Relaxed structures: Ru2Al3

In Ru2Al3, one Al atom in 15 (next to 6 Al and 8 Ru) was replaced by Ag, Au or Bi. All runs used one cell of 25 atoms, in which the atoms and the lattice relaxed.

Ag substituting for Al (next to 6 Al and 8 Ru) in Ru2Al3 (I4/mmm), 1 in 15, relaxed in r2SCAN:
{"group": "I4/m", "cell": {"a": 6.925, "c": 14.279}, "sites": [["Ag", "2a", 0, 0, 0], ["Al", "4e", 0, 0, 0.1934], ["Al", "8h", 0.0999, 0.2977, 0.5], ["Al", "16i", 0.0999, 0.2998, 0.3051], ["Ru", "4e", 0, 0, 0.3926], ["Ru", "16i", 0.1015, 0.3028, 0.1078]]}

Ag substituting for Al (next to 6 Al and 8 Ru) in Ru2Al3 (I4/mmm), 1 in 15, relaxed in PBEsol:
{"group": "I4/m", "cell": {"a": 6.914, "c": 14.247}, "sites": [["Ag", "2a", 0, 0, 0], ["Al", "4e", 0, 0, 0.1927], ["Al", "8h", 0.1006, 0.2982, 0.5], ["Al", "16i", 0.1, 0.2996, 0.3052], ["Ru", "4e", 0, 0, 0.3929], ["Ru", "16i", 0.1014, 0.3028, 0.1074]]}

Ag substituting for Al (next to 6 Al and 8 Ru) in Ru2Al3 (I4/mmm), 1 in 15, relaxed in r2SCAN+SOC:
{"group": "I4/m", "cell": {"a": 6.926, "c": 14.278}, "sites": [["Ag", "2a", 0, 0, 0], ["Al", "4e", 0, 0, 0.1935], ["Al", "8h", 0.0998, 0.2978, 0.5], ["Al", "16i", 0.0999, 0.2998, 0.3051], ["Ru", "4e", 0, 0, 0.3926], ["Ru", "16i", 0.1014, 0.3028, 0.1078]]}

Au substituting for Al (next to 6 Al and 8 Ru) in Ru2Al3 (I4/mmm), 1 in 15, relaxed in r2SCAN:
{"group": "I4/m", "cell": {"a": 6.919, "c": 14.318}, "sites": [["Al", "4e", 0, 0, 0.1943], ["Al", "8h", 0.0972, 0.2967, 0.5], ["Al", "16i", 0.1003, 0.2999, 0.3051], ["Au", "2a", 0, 0, 0], ["Ru", "4e", 0, 0, 0.3925], ["Ru", "16i", 0.1006, 0.3019, 0.1072]]}

Au substituting for Al (next to 6 Al and 8 Ru) in Ru2Al3 (I4/mmm), 1 in 15, relaxed in PBEsol:
{"group": "I4/m", "cell": {"a": 6.907, "c": 14.289}, "sites": [["Al", "4e", 0, 0, 0.1938], ["Al", "8h", 0.098, 0.2972, 0.5], ["Al", "16i", 0.1003, 0.2998, 0.3052], ["Au", "2a", 0, 0, 0], ["Ru", "4e", 0, 0, 0.3928], ["Ru", "16i", 0.1006, 0.3018, 0.1069]]}

Au substituting for Al (next to 6 Al and 8 Ru) in Ru2Al3 (I4/mmm), 1 in 15, relaxed in r2SCAN+SOC:
{"group": "I4/m", "cell": {"a": 6.916, "c": 14.32}, "sites": [["Al", "4e", 0, 0, 0.1944], ["Al", "8h", 0.0971, 0.2968, 0.5], ["Al", "16i", 0.1002, 0.2999, 0.3051], ["Au", "2a", 0, 0, 0], ["Ru", "4e", 0, 0, 0.3926], ["Ru", "16i", 0.1005, 0.3016, 0.1071]]}

Bi substituting for Al (next to 6 Al and 8 Ru) in Ru2Al3 (I4/mmm), 1 in 15, relaxed in r2SCAN:
{"group": "I4/m", "cell": {"a": 6.941, "c": 14.457}, "sites": [["Al", "4e", 0, 0, 0.2011], ["Al", "8h", 0.088, 0.2933, 0.5], ["Al", "16i", 0.1012, 0.3011, 0.3056], ["Bi", "2a", 0, 0, 0], ["Ru", "4e", 0, 0, 0.3924], ["Ru", "16i", 0.1009, 0.3021, 0.1084]]}

Bi substituting for Al (next to 6 Al and 8 Ru) in Ru2Al3 (I4/mmm), 1 in 15, relaxed in PBEsol:
{"group": "I4/m", "cell": {"a": 6.931, "c": 14.429}, "sites": [["Al", "4e", 0, 0, 0.2008], ["Al", "8h", 0.0886, 0.2937, 0.5], ["Al", "16i", 0.1013, 0.3011, 0.3057], ["Bi", "2a", 0, 0, 0], ["Ru", "4e", 0, 0, 0.3926], ["Ru", "16i", 0.1009, 0.3023, 0.1081]]}

Bi substituting for Al (next to 6 Al and 8 Ru) in Ru2Al3 (I4/mmm), 1 in 15, relaxed in r2SCAN+SOC:
{"group": "I4/m", "cell": {"a": 6.941, "c": 14.455}, "sites": [["Al", "4e", 0, 0, 0.2012], ["Al", "8h", 0.0877, 0.2932, 0.5], ["Al", "16i", 0.1011, 0.3011, 0.3056], ["Bi", "2a", 0, 0, 0], ["Ru", "4e", 0, 0, 0.3924], ["Ru", "16i", 0.1008, 0.302, 0.1084]]}
